Relaxed structures: SnSi2

Films of SnSi2 with (11-20) faces were cut to different thicknesses. Hydrogen caps every broken bond. The in-plane lattice was held at the bulk's, and all atoms relaxed.

The (11-20) surface of SnSi2 (P-3m1), 4.1 Å film, hydrogen-capped, relaxed in PBE (GPAW):
24
Lattice="10.1598 0 0 0 7.1859 0 0 0 17.8943" pbc="T T F"
H 3.091 2.779 6.424
H 7.069 4.407 6.424
H 6.964 0.364 6.759
H 0.172 1.734 6.782
H 9.987 5.452 6.782
H 3.196 6.822 6.759
Sn 3.668 3.602 7.834
Sn 6.492 3.584 7.834
Si 7.424 1.169 7.947
Si 2.736 6.017 7.947
Si 9.778 1.129 8.046
Si 0.381 6.057 8.046
Si 0.381 2.464 9.848
Si 9.778 4.722 9.848
Si 2.736 2.424 9.948
Si 7.424 4.762 9.948
Sn 3.668 0.009 10.06
Sn 6.492 7.177 10.06
H 9.987 1.859 11.113
H 3.196 3.229 11.135
H 6.964 3.957 11.135
H 0.172 5.327 11.113
H 7.069 0.814 11.47
H 3.091 6.372 11.47

The (11-20) surface of SnSi2 (P-3m1), 6.2 Å film, hydrogen-capped, relaxed in PBE (GPAW):
30
Lattice="10.1598 0 0 0 7.1859 0 0 0 19.9679" pbc="T T F"
H 3.108 2.704 6.455
H 7.052 4.482 6.455
H 7.063 0.413 6.663
H 3.097 6.772 6.663
H 0.277 1.732 6.866
H 9.883 5.454 6.866
Sn 3.662 3.59 7.84
Sn 6.498 3.596 7.84
Si 7.467 1.195 7.885
Si 2.693 5.991 7.885
Si 9.813 1.149 8.11
Si 0.346 6.036 8.11
Sn 6.5 0.011 9.984
Si 0.385 2.434 9.984
Si 2.758 2.423 9.984
Si 7.402 4.762 9.984
Si 9.775 4.752 9.984
Sn 3.659 7.175 9.984
Si 9.813 1.149 11.858
Si 0.346 6.036 11.858
Si 7.467 1.195 12.083
Sn 3.662 3.59 12.128
Sn 6.498 3.596 12.128
Si 2.693 5.991 12.083
H 0.277 1.732 13.102
H 9.883 5.454 13.102
H 7.063 0.413 13.305
H 3.097 6.772 13.305
H 3.108 2.704 13.513
H 7.052 4.482 13.513

The (11-20) surface of SnSi2 (P-3m1), 8.3 Å film, hydrogen-capped, relaxed in PBE (GPAW):
36
Lattice="10.1598 0 0 0 7.1859 0 0 0 22.0416" pbc="T T F"
H 3.126 2.703 6.416
H 7.034 4.483 6.416
H 7.101 0.417 6.638
H 3.059 6.769 6.638
H 0.327 1.74 6.941
H 9.833 5.446 6.941
Sn 3.656 3.584 7.815
Sn 6.503 3.602 7.815
Si 7.481 1.205 7.865
Si 2.679 5.981 7.865
Si 9.817 1.152 8.159
Si 0.342 6.034 8.159
Sn 6.5 0.012 9.953
Si 2.743 2.413 9.957
Si 7.417 4.773 9.957
Sn 3.659 7.174 9.953
Si 0.369 2.419 10.054
Si 9.79 4.767 10.054
Si 9.79 1.174 11.987
Si 0.369 6.012 11.987
Si 7.417 1.18 12.084
Sn 3.659 3.581 12.088
Sn 6.5 3.605 12.088
Si 2.743 6.006 12.084
Si 0.342 2.441 13.882
Si 9.817 4.745 13.882
Sn 6.503 0.009 14.226
Si 2.679 2.388 14.177
Si 7.481 4.798 14.177
Sn 3.656 7.177 14.226
H 9.833 1.853 15.1
H 0.327 5.333 15.1
H 3.059 3.176 15.403
H 7.101 4.01 15.403
H 7.034 0.89 15.625
H 3.126 6.296 15.625
